K2MgBr2Cl2 (I4/mmm)

This crystal was derived from Cs2MgCl4 (I4/mmm) by replacing 50% of the Cl by Br in an ordered pattern, then replacing Cs by K.

How was it computed?
Structure relaxed by HSE06 in our DFT code. Relaxed separately: r2SCAN (our DFT code) and r2SCAN+SOC (our DFT code).

Computing times, on virtual CPUs of a shared AMD EPYC server
Method | k-points | One run
HSE06 (our DFT code) | 5×5×5 | 37 s on 2 CPUs
HSE06 (VASP) | 3×3×3 | not given
r2SCAN (our DFT code) | 5×5×5 | 24 s on 1 CPU
r2SCAN+SOC (our DFT code) | 5×5×5 | 36 s on 1 CPU
DD-RSH-CAM (VASP) | 3×3×3 | not given
HSE06+BSE (VASP) | 5×5×5 | not given
One run is the wall time to compute the 7-atom cell from scratch, at fixed geometry with those k-points, plus any analysis of its bands, orbitals and charges, which differs between methods. One run of DD-RSH-CAM (VASP) leaves out the run for its permittivity. Semilocal runs correct the energies, forces and stresses of HSE06 (VASP) for a coarse k-mesh, and a single run's time leaves them out. The time of a method with +BSE in its name includes its semilocal bands and screening, but not the run whose gap it borrows.

The formation energy's elemental references include the Br2 molecule.

Where are the atoms?
The crystal is tetragonal (I4/mmm). Its primitive cell in fractional coordinates:
a, b, c = 4.98, 4.98, 9.034 Å; α, β, γ = 106°, 74°, 90°
Mg 0 0 0
Cl 0.5 0 0
Cl 0 0.5 0
Br 0.1611 0.8389 0.6777
Br 0.8389 0.1611 0.3223
K 0.3615 0.6385 0.2769
K 0.6385 0.3615 0.7231

What does the calculation predict?
Band gap (eV): HSE06 gives 5.57, r2SCAN gives 5.16, r2SCAN+SOC gives 5.11
Formation energy (eV/atom): HSE06 gives −1.962, r2SCAN gives −2.120, r2SCAN+SOC gives −2.119
Volume per atom (Å³): HSE06 gives 29.48, r2SCAN gives 28.93, r2SCAN+SOC gives 28.93
Harmonic-mean electron mass (m_e): HSE06 gives 0.367, r2SCAN gives 0.379, r2SCAN+SOC gives 0.379

In HSE06 the gap is indirect; the conduction edge is mainly Mg s, Cl s and Br s. The hybrid DD-RSH-CAM in the program VASP disagrees on the band gap, giving 7.57 eV. Local-orbital LDA in the program SIESTA disagrees on the volume per atom, giving 26.44 Å³. MN12-L in the program VASP has no result, as it failed a test of convergence. Excitons were added by the Bethe-Salpeter equation (HSE06+BSE, in VASP), on PBEsol bands moved rigidly to the gap of HSE06. In tests, such excitons' binding energies lay up to 35% above those of published calculations. The ions are held still. In a polar crystal their screening weakens the real binding, at times severalfold if it is well under 1 eV. The equation's k-mesh and limited bands can put its refractive index 5% off, or 10% near the absorption edge. HSE06's gap is often 1 to 3 eV too narrow in a wide-gap crystal, and about 1 eV in a thin film, which puts the excitons too low by as much, and an index up to 15% too high. In HSE06+BSE, the lowest direct exciton's binding energy is 0.77 eV, the lowest bright exciton's energy is 4.92 eV and the mean refractive index at 589 nm is 1.83. The binding energy counts from the smallest direct gap, and that exciton is bright.

What is known of its stability?
At 0 K, PBEsol in our DFT code finds no imaginary vibration at the zone centre, though the machine-learned potential PET-MAD-S 1.6 finds a vibration that is very soft or unstable.